Relaxed structures from a DFT study of Mo on Mg's site in MgF2 (P42/mnm)

They can include metastable forms and reference structures, such as a clean host or a free molecule. Learned potentials proposed many of the starting structures, and made any amorphous part.

A periodic cell (F128Mg63Mo, charge -1, atomic moments summing to 1 μB), relaxed in r2SCAN:
192
Lattice="-9.2388 -9.2388 0 9.2388 -9.2388 0 0 -9.2388 12.1788" pbc="T T T"
F -1.433 -15.215 0.017
F -3.218 -12.458 0.003
F 1.401 -12.458 -0.001
F -5.975 -10.668 0.017
F -1.396 -10.637 0
F 3.216 -10.642 0
Mg 0 -9.239 0
Mg 4.63 -9.249 0.008
F -3.216 -7.837 0
F 1.395 -7.842 0
F -1.401 -6.021 0.001
Mg -4.62 -4.62 0
Mg -0.007 -4.608 0.007
Mg 4.619 -4.62 0
F -3.25 -3.254 0.004
Mo -0.002 -0.001 0
F 7.695 -10.755 0.122
Mg -2.334 -16.186 1.522
Mg 2.276 -16.203 1.499
F -3.718 -14.764 1.524
F 0.906 -14.771 1.523
F -5.524 -12.956 1.526
F 3.703 -12.951 1.534
F -0.9 -12.935 1.52
Mg -6.944 -11.569 1.521
Mg 2.309 -11.554 1.524
Mg -2.308 -11.548 1.519
F 0.909 -10.152 1.519
F -3.694 -10.138 1.519
F -5.527 -8.332 1.527
F -0.912 -8.33 1.52
F 3.689 -8.337 1.52
Mg -2.313 -6.929 1.524
Mg 2.31 -6.927 1.516
F -3.713 -5.537 1.534
F 0.9 -5.546 1.522
Mg 6.868 -11.607 1.598
F 5.475 -10.179 1.56
F -0.936 -3.755 1.555
F -1.138 -17.657 1.782
F -8.405 -10.36 1.78
F 3.195 -15.283 3.036
Mg -4.617 -13.857 3.047
Mg -0.008 -13.867 3.039
Mg 4.584 -13.894 3.048
F -3.215 -12.454 3.044
F 1.392 -12.464 3.046
F -1.397 -10.637 3.042
Mg -4.625 -9.247 3.04
Mg 0 -9.239 3.036
F -3.223 -7.845 3.047
F 1.398 -7.84 3.037
F 3.22 -6.019 3.043
Mg -0.037 -18.512 3.094
F 1.381 -17.096 3.069
F -3.319 -17.019 3.085
F -1.422 -15.242 3.05
F -7.784 -12.549 3.082
F 5.973 -12.505 3.102
F -5.999 -10.662 3.051
F 7.785 -10.698 3.123
F 3.202 -10.641 3.055
Mg 4.6 -9.236 3.055
F -1.402 -6.034 3.054
Mg 0.001 -4.633 3.055
F 0.906 -19.405 4.62
F -0.929 -17.573 4.621
F 3.707 -17.575 4.569
Mg -2.317 -16.168 4.563
Mg 2.29 -16.188 4.563
F 0.903 -14.771 4.569
F 5.506 -14.793 4.572
F -3.697 -14.745 4.577
F 3.685 -12.972 4.573
F 8.318 -12.968 4.582
F -5.507 -12.937 4.576
F -0.907 -12.944 4.567
Mg -6.928 -11.554 4.562
Mg 2.303 -11.556 4.57
Mg 6.902 -11.575 4.606
Mg -2.306 -11.546 4.565
F 5.51 -10.158 4.58
F -3.703 -10.146 4.568
F 0.91 -10.15 4.554
F -0.91 -8.328 4.553
F 3.685 -8.341 4.58
Mg -2.316 -6.935 4.57
Mg 2.312 -6.926 4.554
F 0.899 -5.551 4.577
F -1.41 -19.889 6.111
Mg -0.009 -18.487 6.11
F -3.23 -17.065 6.093
F 1.392 -17.085 6.103
F 6.014 -17.079 6.09
F -1.399 -15.254 6.088
F 3.205 -15.274 6.083
F 7.826 -15.25 6.086
F -6.002 -15.242 6.063
Mg 0 -13.859 6.089
Mg 4.602 -13.876 6.089
Mg -4.603 -13.841 6.09
F -7.827 -12.467 6.093
F 1.399 -12.464 6.091
F 6.001 -12.476 6.116
F -3.205 -12.444 6.096
F 3.229 -10.653 6.086
F -6.015 -10.639 6.089
F -1.392 -10.632 6.076
Mg -4.62 -9.239 6.089
Mg 0.009 -9.23 6.069
Mg 4.619 -9.239 6.089
F 1.41 -7.829 6.068
Mg 0 -4.62 6.089
F -0.9 -22.167 7.602
Mg -2.312 -20.792 7.625
Mg 2.315 -20.783 7.609
F -3.685 -19.377 7.599
F 0.909 -19.389 7.626
F -5.51 -17.56 7.599
F -0.911 -17.568 7.625
F 3.703 -17.572 7.611
Mg -2.304 -16.161 7.609
Mg 2.305 -16.172 7.614
Mg 6.927 -16.164 7.616
Mg -6.903 -16.143 7.573
F 0.906 -14.774 7.612
F 5.507 -14.781 7.603
F -8.319 -14.75 7.597
F -3.686 -14.745 7.606
F 3.696 -12.972 7.603
F -5.507 -12.925 7.607
F -0.904 -12.946 7.609
Mg -2.291 -11.529 7.616
Mg 2.317 -11.55 7.616
F -3.708 -10.142 7.61
F 0.929 -10.145 7.558
F -0.907 -8.312 7.559
Mg -0.001 -23.084 9.123
F -3.221 -21.698 9.136
F 1.401 -21.684 9.125
F -1.399 -19.877 9.142
F 3.222 -19.872 9.132
Mg -4.601 -18.481 9.123
Mg -0.001 -18.479 9.143
Mg 4.624 -18.471 9.139
F -3.202 -17.077 9.124
F 1.396 -17.08 9.137
F 5.998 -17.056 9.128
F -7.786 -17.019 9.056
F -1.393 -15.254 9.133
F 3.214 -15.264 9.135
F -5.974 -15.212 9.076
F 7.783 -15.168 9.097
Mg 4.616 -13.861 9.132
Mg -4.584 -13.823 9.131
Mg 0.007 -13.85 9.14
F 1.421 -12.475 9.129
F -3.196 -12.435 9.143
F 3.318 -10.698 9.094
F -1.381 -10.621 9.11
Mg 0.036 -9.205 9.086
F 8.404 -17.358 10.4
F 1.137 -10.06 10.398
F 0.936 -23.962 10.624
F 3.712 -22.18 10.644
F -5.475 -17.539 10.619
Mg -6.868 -16.11 10.581
F -3.703 -14.766 10.644
F -0.901 -22.171 10.656
Mg -2.311 -20.791 10.663
Mg 2.313 -20.788 10.655
F -3.689 -19.38 10.659
F 0.912 -19.387 10.659
F 5.527 -19.386 10.652
F -0.91 -17.566 10.66
F 3.694 -17.58 10.659
Mg -2.31 -16.164 10.655
Mg 2.307 -16.17 10.659
Mg 6.943 -16.148 10.658
F 0.899 -14.782 10.659
F 5.524 -14.761 10.653
F 3.717 -12.954 10.654
F -0.907 -12.946 10.656
Mg -2.277 -11.514 10.68
Mg 2.333 -11.531 10.657
F -7.696 -16.964 12.057
Mg 0.006 -23.11 12.171
Mg -4.63 -18.468 12.171
F 5.975 -17.05 12.162
F 3.217 -15.26 12.176
F -5.989 -15.225 12.175
F 1.432 -12.502 12.162

A periodic cell (F128Mg63Mo, charge +1, atomic moments summing to 2.8 μB), relaxed in r2SCAN:
192
Lattice="-9.2388 -9.2388 0 9.2388 -9.2388 0 0 -9.2388 12.1788" pbc="T T T"
F -1.371 -15.31 0
Mg 0.005 -13.856 0
F -3.223 -12.462 0.001
F 1.406 -12.468 0
F -6.067 -10.61 0
F -1.401 -10.642 0
F 3.228 -10.647 0
Mg -4.614 -9.234 0
Mg 0 -9.239 0
Mg 4.614 -9.244 0
F 6.067 -7.868 0
F -7.794 -7.794 0
F -3.228 -7.831 0
F 1.401 -7.836 0.001
F -6.013 -6.014 0
F -1.407 -6.01 0
F 3.222 -6.016 0
Mg -4.619 -4.619 0
Mg -0.005 -4.622 0
Mg 4.619 -4.62 0.001
F -3.226 -3.225 0
F 1.371 -3.169 0
F -1.445 -1.444 0.001
Mg -2.35 -16.13 1.539
F -3.718 -14.76 1.517
F 0.915 -14.781 1.522
F -5.521 -12.957 1.518
F -0.917 -12.966 1.518
F 3.713 -12.953 1.527
Mg -6.888 -11.587 1.539
Mg -2.309 -11.548 1.519
Mg 2.31 -11.55 1.521
F -3.725 -10.155 1.518
F 0.912 -10.152 1.512
F 5.54 -10.154 1.522
F -5.541 -8.325 1.522
F -0.914 -8.326 1.512
F 3.725 -8.322 1.518
Mg -2.31 -6.927 1.521
Mg 2.309 -6.928 1.519
F -3.714 -5.525 1.527
F 0.917 -5.511 1.517
F -0.915 -3.697 1.522
F -0.915 -17.565 1.597
Mg 2.364 -16.115 1.565
Mg 6.874 -11.603 1.565
F -8.323 -10.153 1.597
F -3.212 -17.08 3.047
F 1.395 -17.082 3.037
F -1.398 -15.267 3.047
Mg 0 -13.856 3.049
F -3.222 -12.461 3.036
F 1.403 -12.466 3.037
F -7.84 -12.45 3.046
F -6.026 -10.638 3.048
F -1.401 -10.64 3.033
F 3.226 -10.642 3.037
F 7.843 -10.636 3.037
Mg -4.616 -9.239 3.049
Mg 0 -9.238 3.022
Mg 4.615 -9.239 3.049
F -3.227 -7.835 3.037
F 1.4 -7.837 3.033
F -1.403 -6.011 3.037
F 3.222 -6.016 3.036
Mg 0 -4.621 3.049
F 3.227 -15.252 3.082
Mg -4.619 -13.858 3.054
Mg 4.619 -13.859 3.061
F 6.011 -12.466 3.081
Mg 0 -18.479 3.167
F 0.913 -10.152 4.537
F -0.914 -8.325 4.537
F 0.916 -19.394 4.619
F -0.917 -17.563 4.619
F 3.699 -17.573 4.566
Mg -2.318 -16.161 4.587
Mg 2.307 -16.171 4.592
F -3.709 -14.768 4.565
F 0.905 -14.778 4.566
F 5.53 -14.769 4.572
F -0.911 -12.951 4.564
F -5.528 -12.949 4.565
F 3.708 -12.948 4.572
F 8.334 -12.938 4.567
Mg -6.921 -11.557 4.587
Mg 2.311 -11.551 4.558
Mg -2.31 -11.55 4.555
Mg 6.93 -11.547 4.592
F -3.71 -10.15 4.565
F 5.539 -10.143 4.566
F 3.711 -8.327 4.564
Mg -2.312 -6.926 4.558
Mg 2.311 -6.928 4.555
F 0.911 -5.527 4.565
Mg 0 -9.238 6.033
F -1.398 -19.875 6.105
Mg 0 -18.478 6.146
F -3.224 -17.076 6.101
F 1.396 -17.081 6.105
F -6.019 -15.258 6.078
F -1.401 -15.254 6.1
F 3.218 -15.258 6.102
Mg -4.619 -13.858 6.09
Mg 0 -13.858 6.09
Mg 4.619 -13.858 6.09
F -7.837 -12.464 6.101
F -3.219 -12.459 6.078
F 1.401 -12.463 6.079
F 6.018 -12.458 6.101
F -6.014 -10.642 6.101
F -1.396 -10.635 6.074
F 3.224 -10.641 6.079
Mg -4.62 -9.239 6.09
Mg 4.619 -9.239 6.09
F -3.225 -7.836 6.079
F 1.397 -7.842 6.074
F -1.403 -6.014 6.079
Mg 0 -4.62 6.09
F -0.912 -22.189 7.615
Mg -2.311 -20.789 7.624
Mg 2.312 -20.79 7.622
F -3.712 -19.39 7.615
F 0.913 -19.392 7.642
F -5.539 -17.573 7.614
F -0.913 -17.565 7.642
F 3.71 -17.567 7.615
Mg -6.93 -16.17 7.587
Mg -2.311 -16.166 7.622
Mg 2.31 -16.167 7.624
Mg 6.92 -16.16 7.592
F -8.334 -14.779 7.613
F -3.708 -14.769 7.607
F 0.911 -14.766 7.615
F 5.528 -14.768 7.614
F -5.53 -12.948 7.607
F -0.905 -12.938 7.613
F 3.709 -12.949 7.614
Mg 2.318 -11.556 7.592
Mg -2.308 -11.546 7.587
F 0.917 -10.154 7.559
F -3.7 -10.143 7.613
F -0.916 -8.322 7.559
Mg 0 -9.238 9.01
Mg -0.001 -23.095 9.131
F -3.223 -21.7 9.143
F 1.403 -21.706 9.143
F -1.401 -19.88 9.146
F 3.226 -19.881 9.143
Mg -4.616 -18.478 9.131
Mg 4.615 -18.478 9.13
F -7.843 -17.081 9.142
F -3.227 -17.074 9.142
F 1.4 -17.076 9.146
F 6.024 -17.078 9.131
F -6.011 -15.251 9.098
F -1.403 -15.25 9.143
F 3.222 -15.255 9.143
F 7.839 -15.265 9.132
Mg -4.619 -13.858 9.119
Mg 0 -13.861 9.131
Mg 4.619 -13.858 9.125
F -3.227 -12.465 9.098
F 1.399 -12.451 9.132
F -1.396 -10.634 9.141
F 3.214 -10.638 9.132
Mg 0 -18.479 9.157
F 8.321 -17.562 10.577
Mg -6.874 -16.114 10.614
Mg 6.887 -16.129 10.64
Mg -2.364 -11.601 10.614
Mg 2.351 -11.588 10.64
F 0.917 -10.155 10.575
F 0.915 -24.02 10.657
F -0.917 -22.205 10.662
F 3.714 -22.192 10.652
Mg -2.309 -20.788 10.661
Mg 2.31 -20.79 10.659
F -3.725 -19.395 10.662
F 0.913 -19.391 10.667
F 5.541 -19.392 10.657
F -5.54 -17.563 10.657
F -0.913 -17.565 10.667
F 3.725 -17.561 10.662
Mg -2.31 -16.167 10.659
Mg 2.309 -16.168 10.661
F -3.713 -14.763 10.652
F 0.916 -14.751 10.662
F 5.52 -14.759 10.662
F 3.719 -12.957 10.662
F -0.915 -12.935 10.657
Mo 0.001 -9.239 12.173

A periodic cell (F128Mg63Mo, charge +3, atomic moments summing to 0.9 μB), relaxed in r2SCAN:
192
Lattice="-9.2388 -9.2388 0 9.2388 -9.2388 0 0 -9.2388 12.1788" pbc="T T T"
F 1.309 -17.168 0.003
F -1.345 -15.36 0.002
Mg -4.619 -13.857 0.001
Mg 0.008 -13.847 0.001
F -3.226 -12.464 0.001
F 1.428 -12.495 0
F 6.052 -12.423 0.001
F 3.257 -10.667 0.001
F -6.117 -10.584 0.001
F -1.404 -10.646 0
Mo -9.238 -9.238 0.001
Mg -4.605 -9.23 0.001
Mg 0.001 -9.238 0.001
Mg 4.606 -9.245 0
F 6.119 -7.891 0
F -3.256 -7.808 0.001
F 1.406 -7.829 0.001
F -6.051 -6.053 0.001
F -1.427 -5.981 0.001
F 3.227 -6.011 0
Mg -4.619 -4.618 0.001
Mg -0.007 -4.629 0
F 1.347 -3.116 0
F -1.308 -1.307 -0.001
F -0.87 -17.61 1.474
Mg -2.4 -16.077 1.543
F 0.916 -14.837 1.5
F -3.73 -14.745 1.512
F -5.508 -12.969 1.512
F -0.922 -12.997 1.517
F 3.728 -12.968 1.533
Mg -6.837 -11.637 1.543
Mg 2.315 -11.553 1.52
Mg -2.31 -11.549 1.516
F -3.756 -10.159 1.517
F 0.921 -10.158 1.5
F 5.599 -10.151 1.5
F -8.37 -10.107 1.475
F -5.597 -8.324 1.501
F -0.92 -8.319 1.501
F 3.757 -8.315 1.516
Mg -2.314 -6.922 1.521
Mg 2.312 -6.925 1.516
F -3.728 -5.508 1.533
F 0.923 -5.477 1.516
F -0.914 -3.637 1.499
Mg 2.437 -16.041 1.648
Mg 6.802 -11.673 1.648
F -3.155 -17.111 3.023
F 1.37 -17.106 2.993
F -1.364 -15.325 3.024
F -3.226 -12.464 3.024
F 1.419 -12.494 3.024
F -7.874 -12.388 3.023
F 3.256 -10.657 3.024
F -6.083 -10.603 3.023
F -1.401 -10.642 3.019
F 7.868 -10.607 2.993
Mg 0.001 -9.237 2.998
F -3.254 -7.819 3.024
F 1.403 -7.833 3.018
F -1.417 -5.981 3.024
F 3.228 -6.01 3.024
Mg -4.619 -13.857 3.061
Mg 0.001 -13.864 3.053
Mg 4.62 -13.857 3.101
Mg -4.623 -9.237 3.053
Mg 4.624 -9.238 3.053
Mg -0.001 -4.61 3.052
F 3.237 -15.242 3.158
F 6.003 -12.473 3.157
Mg 0 -18.476 3.289
F -3.703 -14.773 4.546
F -5.535 -12.94 4.545
Mg 2.316 -11.554 4.549
Mg -2.311 -11.55 4.535
F 0.921 -10.157 4.502
F -0.919 -8.318 4.503
Mg -2.315 -6.922 4.549
Mg 2.313 -6.924 4.535
F 3.674 -17.582 4.562
Mg -2.32 -16.157 4.607
Mg 2.303 -16.174 4.644
F 0.896 -14.803 4.562
F 5.531 -14.768 4.594
F -0.917 -12.964 4.555
F 3.708 -12.948 4.595
F 8.343 -12.911 4.562
Mg -6.918 -11.557 4.607
Mg 6.936 -11.54 4.644
F -3.725 -10.154 4.555
F 5.564 -10.132 4.562
F 3.726 -8.32 4.555
F 0.918 -5.509 4.554
F 0.92 -19.396 4.666
F -0.921 -17.559 4.666
Mg 0.001 -9.238 5.97
F 1.401 -21.703 6.11
F -1.391 -19.868 6.131
F 3.228 -19.877 6.11
Mg -4.619 -18.476 6.091
F -3.226 -17.076 6.111
F 1.391 -17.085 6.131
F -6.018 -15.257 6.055
F -1.399 -15.25 6.11
F 3.22 -15.258 6.128
Mg -9.238 -13.857 6.091
Mg -4.619 -13.856 6.072
Mg 0.001 -13.857 6.091
Mg 4.62 -13.858 6.109
F -3.219 -12.457 6.054
F 1.401 -12.463 6.072
F 6.019 -12.457 6.127
F -1.39 -10.629 6.051
F 3.227 -10.638 6.071
Mg -4.619 -9.238 6.091
F -3.226 -7.837 6.071
F 1.392 -7.846 6.051
F -1.4 -6.012 6.072
Mg 0 -18.476 6.212
Mg -6.935 -16.175 7.538
Mg -2.302 -11.539 7.538
F 0.921 -10.155 7.516
F -0.918 -8.319 7.516
F -0.917 -22.205 7.627
Mg -2.312 -20.79 7.647
Mg 2.316 -20.793 7.632
F -3.725 -19.394 7.626
F -5.564 -17.582 7.619
F 3.726 -17.56 7.626
Mg -2.315 -16.16 7.632
Mg 2.313 -16.164 7.647
Mg 6.92 -16.158 7.574
F -8.342 -14.803 7.619
F -3.707 -14.767 7.586
F 5.537 -14.774 7.636
F 0.918 -14.749 7.627
F -5.53 -12.947 7.587
F -0.895 -12.911 7.619
F 3.703 -12.941 7.636
Mg 2.321 -11.557 7.574
F -3.673 -10.133 7.619
F 0.92 -19.396 7.679
F -0.92 -17.557 7.679
Mg 0.001 -9.238 8.893
F -6.002 -15.241 9.024
F -3.235 -12.472 9.023
Mg 0.002 -23.104 9.128
Mg -4.623 -18.476 9.128
Mg 4.625 -18.477 9.127
Mg -4.618 -13.857 9.08
Mg 4.62 -13.857 9.119
Mg 0 -13.85 9.128
F -3.227 -21.704 9.157
F 1.419 -21.734 9.157
F -1.402 -19.882 9.163
F 3.256 -19.895 9.156
Mg 0 -18.477 9.183
F -7.867 -17.107 9.188
F -3.255 -17.058 9.157
F 1.403 -17.073 9.162
F 6.085 -17.112 9.158
F 3.228 -15.25 9.158
F 7.876 -15.326 9.158
F -1.418 -15.22 9.157
F 1.364 -12.389 9.158
F -1.369 -10.608 9.189
F 3.155 -10.603 9.158
Mg -6.801 -16.042 10.532
Mg -2.436 -11.673 10.532
F 3.729 -22.206 10.647
Mg 6.839 -16.077 10.638
F -3.727 -14.746 10.647
Mg 2.401 -11.637 10.638
F 0.915 -24.078 10.682
F -0.922 -22.238 10.664
Mg -2.31 -20.79 10.665
Mg 2.315 -20.792 10.66
F -3.756 -19.399 10.664
F 0.922 -19.396 10.68
F 5.599 -19.39 10.68
F -5.598 -17.564 10.681
F -0.92 -17.556 10.68
F 3.757 -17.555 10.664
F 8.371 -17.608 10.707
Mg -2.314 -16.161 10.66
Mg 2.311 -16.165 10.665
F 0.923 -14.717 10.663
F 5.509 -14.745 10.668
F 3.731 -12.968 10.668
F -0.914 -12.876 10.68
F 0.87 -10.104 10.708

A periodic cell (F128Mg63Mo, charge +3, atomic moments summing to 1 μB), relaxed in r2SCAN:
192
Lattice="-9.2388 -9.2388 0 9.2388 -9.2388 0 0 -9.2388 12.1788" pbc="T T T"
F -7.849 -8.127 0.023
F 6.055 -7.879 -0.001
F -0.767 -17.81 1.284
F 0.937 -5.391 1.446
Mg -2.403 -16.107 1.511
F 0.899 -14.849 1.49
F -3.737 -14.746 1.524
F -5.582 -12.983 1.474
F -0.953 -13.018 1.514
F 3.69 -12.985 1.52
Mg -2.319 -11.563 1.515
Mg 2.288 -11.561 1.509
F -3.769 -10.175 1.522
F 5.551 -10.16 1.492
F 0.904 -10.148 1.498
F -5.607 -8.387 1.527
F -0.954 -8.337 1.499
F 3.714 -8.317 1.512
Mg -2.357 -6.956 1.53
Mg 2.288 -6.918 1.505
F -3.751 -5.537 1.526
F -0.952 -3.679 1.492
Mg 2.368 -16.128 1.622
Mg 6.773 -11.664 1.611
Mg -6.758 -11.519 1.645
F -8.183 -9.99 1.697
F -3.156 -17.135 2.994
F -1.354 -15.376 2.996
Mg -0.008 -13.888 3.038
F -3.271 -12.452 3.02
F 1.386 -12.493 3.013
F -7.868 -12.368 2.998
F -1.419 -10.652 3.02
F 3.233 -10.665 3.013
F 7.855 -10.625 2.974
Mg -0.02 -9.24 2.998
Mg 4.602 -9.247 3.032
F -3.254 -7.822 3.044
F 1.36 -7.803 3.004
F -1.41 -5.996 3.006
F 3.198 -6.005 3.012
Mg -0.004 -4.603 3.044
F 1.325 -17.06 3.054
F 3.214 -15.275 3.11
Mg -4.647 -13.86 3.057
Mg 4.587 -13.875 3.078
F 5.981 -12.482 3.128
F -5.997 -10.621 3.136
Mg -4.598 -9.228 3.083
Mg -0.034 -18.456 3.262
F -3.716 -14.773 4.533
F -0.949 -12.987 4.534
F 8.331 -12.919 4.548
Mg -2.325 -11.559 4.541
Mg 2.295 -11.56 4.527
F 0.909 -10.152 4.497
F 5.549 -10.133 4.544
F -0.936 -8.323 4.508
F 3.709 -8.319 4.53
Mg 2.292 -6.927 4.531
F 0.909 -5.497 4.545
F 0.904 -19.39 4.644
F 3.672 -17.577 4.577
Mg -2.337 -16.164 4.584
Mg 2.292 -16.169 4.632
F 0.891 -14.785 4.567
F 5.516 -14.773 4.577
F -5.565 -12.957 4.553
F 3.678 -12.966 4.579
Mg -6.941 -11.558 4.642
Mg 6.919 -11.546 4.616
F -3.707 -10.141 4.585
Mg -2.318 -6.915 4.558
F -0.957 -17.576 4.664
F -6.029 -15.264 6.048
F 3.213 -10.641 6.042
Mg -0.011 -9.246 5.973
F 1.375 -7.844 6.045
F 1.369 -21.696 6.119
F -1.395 -19.891 6.112
F 3.215 -19.881 6.128
Mg 4.606 -18.473 6.104
F -3.248 -17.065 6.091
F 1.37 -17.08 6.126
F 5.991 -17.063 6.077
F -1.414 -15.252 6.092
F 3.207 -15.262 6.126
F 7.824 -15.248 6.076
Mg -4.632 -13.865 6.077
Mg -0.022 -13.855 6.079
Mg 4.605 -13.864 6.094
Mg 9.219 -13.856 6.09
F -3.237 -12.463 6.061
F 1.366 -12.454 6.053
F 6 -12.463 6.108
F -1.392 -10.652 6.058
Mg 4.607 -9.235 6.067
Mg -0.015 -18.485 6.194
Mg -6.945 -16.171 7.54
Mg 2.297 -11.556 7.53
F 0.9 -10.147 7.533
F -0.957 -8.325 7.493
F -0.947 -22.228 7.636
Mg -2.325 -20.801 7.63
Mg 2.296 -20.798 7.643
F -3.711 -19.384 7.588
F -5.567 -17.579 7.596
F 3.705 -17.558 7.638
Mg -2.319 -16.156 7.612
Mg 2.288 -16.166 7.641
Mg 6.9 -16.159 7.583
F -8.349 -14.791 7.605
F -3.719 -14.772 7.593
F 5.521 -14.773 7.634
F 0.906 -14.736 7.625
F -5.558 -12.963 7.592
F 3.675 -12.956 7.622
F -0.911 -12.919 7.621
Mg -2.322 -11.544 7.554
F -3.691 -10.133 7.627
F 0.908 -19.39 7.672
F -0.938 -17.563 7.663
Mg -0.051 -9.199 8.903
F -3.259 -12.481 9.041
F 3.234 -10.618 9.043
Mg -0.008 -23.127 9.134
F -1.419 -19.893 9.15
Mg -4.601 -18.468 9.09
Mg 4.599 -18.483 9.136
F -7.907 -17.07 9.127
F -3.259 -17.061 9.127
F -6.023 -15.276 9.061
Mg -4.65 -13.875 9.092
Mg 4.599 -13.868 9.114
Mg -0.009 -13.841 9.126
F -3.267 -21.697 9.152
F 1.388 -21.734 9.156
F 3.23 -19.902 9.158
Mg -0.021 -18.481 9.172
F 6.083 -17.135 9.17
F 1.356 -17.041 9.168
F 7.885 -15.375 9.172
F -1.411 -15.237 9.163
F 3.198 -15.245 9.159
F 1.372 -12.376 9.169
F -1.386 -10.624 9.192
Mg 2.489 -11.542 10.525
F 1.027 -10.032 10.467
F 3.69 -22.226 10.65
F -3.77 -19.413 10.649
Mg -2.358 -16.196 10.639
Mg -6.871 -16.121 10.552
F -3.752 -14.777 10.644
Mg -2.473 -11.66 10.559
F 0.896 -24.089 10.684
F -0.949 -22.256 10.659
Mg -2.317 -20.802 10.656
Mg 2.288 -20.801 10.661
F 0.904 -19.388 10.673
F 5.545 -19.396 10.675
F -5.618 -17.628 10.651
F -0.956 -17.579 10.672
F 3.714 -17.554 10.658
Mg 2.287 -16.156 10.666
Mg 6.848 -16.121 10.66
F 5.508 -14.755 10.651
F 0.937 -14.626 10.722
F 3.665 -12.996 10.694
F -0.954 -12.912 10.678
F 8.451 -17.791 10.853
F -1.372 -24.6 12.177
Mg -0.009 -23.11 12.176
Mg 4.566 -23.142 12.175
F -3.26 -21.701 12.174
F 1.389 -21.733 12.175
F 5.994 -21.715 12.174
F -6.084 -19.892 12.168
F -1.423 -19.9 12.176
F 3.223 -19.907 12.174
Mg -4.609 -18.482 12.176
Mg -0.023 -18.485 12.175
Mg 4.574 -18.485 12.175
F -3.287 -17.074 12.174
F 1.353 -17.036 12.175
F -6.079 -15.36 12.177
F -1.494 -15.299 12.174
F 3.227 -15.265 12.176
Mg -0.185 -13.952 12.174
Mg 4.625 -13.884 12.175
F 0.889 -11.569 12.171
F -1.403 -10.698 12.168
Mo 0.181 -9.637 12.156

A periodic cell (F52Mg25Mo, charge +3, atomic moments summing to 1 μB), relaxed in r2SCAN:
78
Lattice="9.2388 0 -3.0447 0 4.6194 -9.1341 4.6194 9.2388 0" pbc="T T T"
F 8.643 5.226 -10.95
Mg 6.859 7.08 -10.677
F 10.187 8.298 -10.696
F 8.345 10.112 -10.573
Mg 11.458 11.504 -10.567
F 10.07 12.912 -10.61
F 10.598 6.022 -9.155
F 6.108 6.053 -9.192
F 7.946 7.743 -9.192
F 5.627 11.234 -9.156
Mg 4.691 4.749 -9.133
F 1.472 5.798 -9.144
F 3.178 7.771 -9.134
Mg 9.333 9.14 -9.121
Mg 4.451 9.235 -9.145
F 10.627 10.609 -9.077
F 12.409 12.526 -9.15
F 7.268 12.779 -9.126
Mo 5.083 13.353 -9.125
Mg 9.206 4.646 -8.957
F 5.448 3.68 -7.652
F 5.581 8.452 -7.73
F 8.349 10.113 -7.687
F 12.947 10.196 -7.684
F 3.706 5.541 -7.626
Mg 6.957 6.984 -7.623
F 10.18 8.309 -7.574
F 3.672 10.165 -7.607
Mg 11.534 11.567 -7.588
F 8.285 5.52 -7.531
Mg 2.361 6.957 -7.54
Mg 7.062 11.454 -7.452
F 0.98 3.595 -7.315
F 6.003 6.061 -6.153
Mg 4.63 4.655 -6.088
F 10.616 5.99 -6.124
F 3.239 7.853 -6.072
F 7.859 7.872 -6.111
Mg 4.639 9.237 -6.128
Mg 9.282 9.225 -6.066
F 6.062 10.599 -6.059
F 7.87 3.142 -6.027
F 3.262 3.22 -6.049
Mg 9.23 4.586 -6.038
F 10.709 10.602 -6.036
F 5.523 3.761 -4.56
F 3.699 5.556 -4.589
Mg 2.318 6.925 -4.558
Mg 6.945 6.929 -4.639
Mg 11.453 6.878 -4.631
F 5.539 8.322 -4.621
F 8.366 10.167 -4.566
Mg 2.327 2.303 -4.532
Mg 6.847 2.382 -4.532
F 0.902 3.676 -4.514
F 10.169 3.675 -4.528
F 8.339 5.516 -4.537
F 10.207 8.351 -4.523
F 13.24 9.835 -4.273
Mg 4.585 9.263 -3.22
Mg 4.587 4.677 -3.074
F 6.034 6.013 -3.098
F 7.893 7.826 -3.1
F 1.375 1.389 -3.012
F 6.071 1.402 -2.998
F 3.257 3.231 -3.05
F 7.875 3.186 -3.042
Mg 9.265 4.613 -3.042
F 10.651 6.056 -3.023
F 12.621 7.776 -3.02
F 3.221 7.864 -3.009
Mg 9.251 9.258 -3.05
F 5.634 8.261 -1.811
Mg 7.05 6.835 -1.701
Mg 2.355 2.346 -1.589
F 3.717 0.923 -1.522
F 5.547 3.884 -1.477
F 3.652 5.549 -1.535
